Relaxed structures: Mg2LaAg

In Mg2LaAg, one Mg atom in 16 (next to 4 Ag and 4 Mg) was replaced by Al, Zn or Au. All runs used one cell of 32 atoms, in which the atoms and the lattice relaxed.

Mg2LaAg (F-43m), relaxed in HISS:
{"group": "F-43m", "cell": {"a": 7.366}, "sites": [["Ag", "4c", 0.25, 0.25, 0.25], ["La", "4a", 0, 0, 0], ["Mg", "4b", 0, 0, 0.5], ["Mg", "4d", 0.25, 0.25, 0.75]]}

Mg2LaAg (F-43m), relaxed in HSE06:
{"group": "F-43m", "cell": {"a": 7.344}, "sites": [["Ag", "4c", 0.25, 0.25, 0.25], ["La", "4a", 0, 0, 0], ["Mg", "4b", 0, 0, 0.5], ["Mg", "4d", 0.25, 0.25, 0.75]]}

Al substituting for Mg (next to 4 Ag and 4 Mg) in Mg2LaAg (F-43m), 1 in 16, relaxed in r2SCAN:
{"group": "F-43m", "cell": {"a": 14.59}, "sites": [["Ag", "16e", 0.1252, 0.1252, 0.8748], ["Ag", "16e", 0.1263, 0.1263, 0.3737], ["Al", "4d", 0.25, 0.25, 0.75], ["La", "4a", 0, 0, 0], ["La", "4b", 0, 0, 0.5], ["La", "24g", 0.0025, 0.25, 0.75], ["Mg", "4c", 0.25, 0.25, 0.25], ["Mg", "16e", 0.1259, 0.1259, 0.1259], ["Mg", "16e", 0.1261, 0.1261, 0.6261], ["Mg", "24f", 0, 0, 0.2505]]}

Al substituting for Mg (next to 4 Ag and 4 Mg) in Mg2LaAg (F-43m), 1 in 16, relaxed in PBEsol:
{"group": "F-43m", "cell": {"a": 14.414}, "sites": [["Ag", "16e", 0.1257, 0.1257, 0.8743], ["Ag", "16e", 0.126, 0.126, 0.374], ["Al", "4d", 0.25, 0.25, 0.75], ["La", "4a", 0, 0, 0], ["La", "4b", 0, 0, 0.5], ["La", "24g", 0.0023, 0.25, 0.75], ["Mg", "4c", 0.25, 0.25, 0.25], ["Mg", "16e", 0.1258, 0.1258, 0.1258], ["Mg", "16e", 0.126, 0.126, 0.626], ["Mg", "24f", 0, 0, 0.2505]]}

Al substituting for Mg (next to 4 Ag and 4 Mg) in Mg2LaAg (F-43m), 1 in 16, relaxed in HISS:
{"group": "F-43m", "cell": {"a": 14.667}, "sites": [["Ag", "16e", 0.1253, 0.1253, 0.8747], ["Ag", "16e", 0.1262, 0.1262, 0.3738], ["Al", "4d", 0.25, 0.25, 0.75], ["La", "4a", 0, 0, 0], ["La", "4b", 0, 0, 0.5], ["La", "24g", 0.0027, 0.25, 0.75], ["Mg", "4c", 0.25, 0.25, 0.25], ["Mg", "16e", 0.1259, 0.1259, 0.6259], ["Mg", "16e", 0.1259, 0.1259, 0.1259], ["Mg", "24f", 0, 0, 0.2505]]}

Al substituting for Mg (next to 4 Ag and 4 Mg) in Mg2LaAg (F-43m), 1 in 16, relaxed in HSE06:
{"group": "F-43m", "cell": {"a": 14.63}, "sites": [["Ag", "16e", 0.1252, 0.1252, 0.8748], ["Ag", "16e", 0.1262, 0.1262, 0.3738], ["Al", "4d", 0.25, 0.25, 0.75], ["La", "4a", 0, 0, 0], ["La", "4b", 0, 0, 0.5], ["La", "24g", 0.0026, 0.25, 0.75], ["Mg", "4c", 0.25, 0.25, 0.25], ["Mg", "16e", 0.1258, 0.1258, 0.6258], ["Mg", "16e", 0.1259, 0.1259, 0.1259], ["Mg", "24f", 0, 0, 0.2505]]}

Zn substituting for Mg (next to 4 Ag and 4 Mg) in Mg2LaAg (F-43m), 1 in 16, relaxed in r2SCAN:
{"group": "F-43m", "cell": {"a": 14.586}, "sites": [["Ag", "16e", 0.1252, 0.1252, 0.8748], ["Ag", "16e", 0.1261, 0.1261, 0.3739], ["La", "4a", 0, 0, 0], ["La", "4b", 0, 0, 0.5], ["La", "24g", 0.0013, 0.25, 0.75], ["Mg", "4c", 0.25, 0.25, 0.25], ["Mg", "16e", 0.1255, 0.1255, 0.1255], ["Mg", "16e", 0.1281, 0.1281, 0.6281], ["Mg", "24f", 0, 0, 0.2507], ["Zn", "4d", 0.25, 0.25, 0.75]]}

Zn substituting for Mg (next to 4 Ag and 4 Mg) in Mg2LaAg (F-43m), 1 in 16, relaxed in PBEsol:
{"group": "F-43m", "cell": {"a": 14.404}, "sites": [["Ag", "16e", 0.1255, 0.1255, 0.8745], ["Ag", "16e", 0.1259, 0.1259, 0.3741], ["La", "4a", 0, 0, 0], ["La", "4b", 0, 0, 0.5], ["La", "24g", 0.0011, 0.25, 0.75], ["Mg", "4c", 0.25, 0.25, 0.25], ["Mg", "16e", 0.1254, 0.1254, 0.1254], ["Mg", "16e", 0.1282, 0.1282, 0.6282], ["Mg", "24f", 0, 0, 0.2508], ["Zn", "4d", 0.25, 0.25, 0.75]]}

Zn substituting for Mg (next to 4 Ag and 4 Mg) in Mg2LaAg (F-43m), 1 in 16, relaxed in HISS:
{"group": "F-43m", "cell": {"a": 14.676}, "sites": [["Ag", "16e", 0.1254, 0.1254, 0.8746], ["Ag", "16e", 0.126, 0.126, 0.374], ["La", "4a", 0, 0, 0], ["La", "4b", 0, 0, 0.5], ["La", "24g", 0.0013, 0.25, 0.75], ["Mg", "4c", 0.25, 0.25, 0.25], ["Mg", "16e", 0.1255, 0.1255, 0.1255], ["Mg", "16e", 0.1276, 0.1276, 0.6276], ["Mg", "24f", 0, 0, 0.2505], ["Zn", "4d", 0.25, 0.25, 0.75]]}

Zn substituting for Mg (next to 4 Ag and 4 Mg) in Mg2LaAg (F-43m), 1 in 16, relaxed in HSE06:
{"group": "F-43m", "cell": {"a": 14.635}, "sites": [["Ag", "16e", 0.1252, 0.1252, 0.8748], ["Ag", "16e", 0.1259, 0.1259, 0.3741], ["La", "4a", 0, 0, 0], ["La", "4b", 0, 0, 0.5], ["La", "24g", 0.0012, 0.25, 0.75], ["Mg", "4c", 0.25, 0.25, 0.25], ["Mg", "16e", 0.1254, 0.1254, 0.1254], ["Mg", "16e", 0.1274, 0.1274, 0.6274], ["Mg", "24f", 0, 0, 0.2505], ["Zn", "4d", 0.25, 0.25, 0.75]]}

Au substituting for Mg (next to 4 Ag and 4 Mg) in Mg2LaAg (F-43m), 1 in 16, relaxed in r2SCAN:
32
Lattice="0.0629 7.2562 7.3745 7.3682 0.0694 7.3682 7.3745 7.2562 0.0629" pbc="T T T"
Ag 5.423 5.418 1.732
Ag 1.9 1.97 1.903
La 3.675 0.041 3.679
La 7.192 3.674 3.716
La 3.715 7.239 3.719
Mg 7.397 7.308 3.703
Au 3.932 3.644 3.935
Ag 1.729 5.418 5.426
Ag 9.097 5.473 5.426
Mg 9.241 9.245 5.39
Ag 5.621 1.656 5.625
Mg 5.624 5.619 5.628
Ag 5.618 8.9 5.622
La 3.712 3.674 7.196
Mg 7.411 3.694 7.415
Mg 3.699 7.308 7.401
Mg 11.01 7.297 7.424
Mg 7.403 10.888 7.406
La 7.544 7.296 7.547
La 7.55 14.505 7.553
Ag 5.422 5.473 9.101
Mg 12.822 9.116 9.163
Mg 5.386 9.245 9.244
Ag 9.323 9.287 9.327
Mg 9.339 12.579 9.343
Mg 9.544 5.088 9.548
Mg 7.42 7.297 11.013
Mg 11.115 10.927 11.119
La 14.546 10.956 11.095
Mg 9.16 9.116 12.826
Mg 13.033 12.94 13.037
La 11.091 10.956 14.55

Au substituting for Mg (next to 4 Ag and 4 Mg) in Mg2LaAg (F-43m), 1 in 16, relaxed in PBEsol:
32
Lattice="0.0344 7.1659 7.2527 7.2512 0.0359 7.2512 7.2527 7.1659 0.0344" pbc="T T T"
Ag 5.349 5.359 1.734
Ag 1.858 1.918 1.862
La 3.619 0.031 3.623
La 7.111 3.606 3.64
Mg 7.262 7.198 3.623
Au 3.839 3.582 3.842
Ag 8.986 5.39 5.346
Mg 9.089 9.104 5.292
Ag 1.731 5.359 5.353
Ag 5.52 1.658 5.523
Mg 5.474 5.485 5.478
Ag 5.497 8.833 5.5
La 3.637 3.606 7.115
Mg 7.281 3.633 7.285
Mg 3.619 7.198 7.266
Mg 10.81 7.175 7.282
Mg 7.261 10.743 7.265
La 7.372 7.181 7.375
La 7.376 14.317 7.379
Ag 5.342 5.39 8.989
Mg 12.624 8.973 8.997
Mg 5.289 9.104 9.092
Ag 9.137 9.116 9.14
Mg 9.154 12.433 9.157
Mg 9.351 5.048 9.355
Mg 7.279 7.175 10.814
La 10.89 7.205 10.894
Mg 10.922 10.768 10.925
La 14.338 10.786 10.893
Mg 8.994 8.973 12.627
Mg 12.776 12.72 12.78
La 10.889 10.786 14.342

Au substituting for Mg (next to 4 Ag and 4 Mg) in Mg2LaAg (F-43m), 1 in 16, relaxed in HISS:
32
Lattice="0.0494 7.3049 7.4121 7.3938 0.0682 7.3938 7.4121 7.3049 0.0494" pbc="T T T"
Ag 5.44 5.455 1.753
Ag 1.917 1.999 1.921
La 3.687 0.039 3.69
La 7.217 3.697 3.724
La 3.727 7.299 3.731
Mg 7.424 7.352 3.701
Au 3.936 3.66 3.939
Ag 1.749 5.455 5.444
Ag 9.135 5.517 5.442
Mg 9.269 9.286 5.41
Ag 5.627 1.684 5.631
Mg 5.64 5.655 5.643
Ag 5.644 8.964 5.648
La 3.72 3.697 7.221
Mg 7.433 3.713 7.436
Mg 11.058 7.342 7.44
Mg 3.698 7.352 7.428
Mg 7.424 10.961 7.427
La 7.575 7.338 7.579
La 7.578 14.603 7.582
Ag 5.438 5.517 9.138
Mg 12.873 9.176 9.186
Mg 5.407 9.286 9.273
Ag 9.352 9.358 9.355
Mg 9.371 12.65 9.375
Mg 9.568 5.134 9.571
Mg 7.436 7.342 11.061
La 14.602 11.029 11.13
Mg 11.161 10.997 11.165
Mg 9.182 9.176 12.877
Mg 13.077 13.021 13.08
La 11.126 11.029 14.606

Au substituting for Mg (next to 4 Ag and 4 Mg) in Mg2LaAg (F-43m), 1 in 16, relaxed in HSE06:
32
Lattice="0.0489 7.2822 7.3921 7.3761 0.0654 7.3761 7.3921 7.2822 0.0489" pbc="T T T"
Ag 5.433 5.441 1.741
Ag 1.907 1.983 1.91
La 7.209 3.685 3.713
La 3.716 7.272 3.72
Mg 7.406 7.329 3.692
La 11.07 7.315 3.73
Au 3.936 3.662 3.94
Ag 1.737 5.441 5.437
Ag 9.115 5.497 5.434
Mg 9.252 9.261 5.393
Ag 5.614 1.675 5.618
Mg 5.622 5.63 5.626
Ag 5.621 8.941 5.625
La 3.71 3.685 7.213
Mg 7.416 3.7 7.42
Mg 3.689 7.329 7.409
Mg 11.023 7.317 7.42
Mg 7.405 10.925 7.408
La 7.546 7.319 7.549
La 7.551 14.559 7.554
Ag 5.43 5.497 9.119
Mg 12.842 9.143 9.167
Mg 5.39 9.261 9.256
Ag 9.326 9.318 9.33
Mg 9.343 12.617 9.346
Mg 9.541 5.117 9.544
Mg 7.417 7.317 11.027
Mg 11.133 10.962 11.137
La 14.571 10.991 11.101
Mg 9.163 9.143 12.845
Mg 13.041 12.975 13.045
La 11.097 10.991 14.574
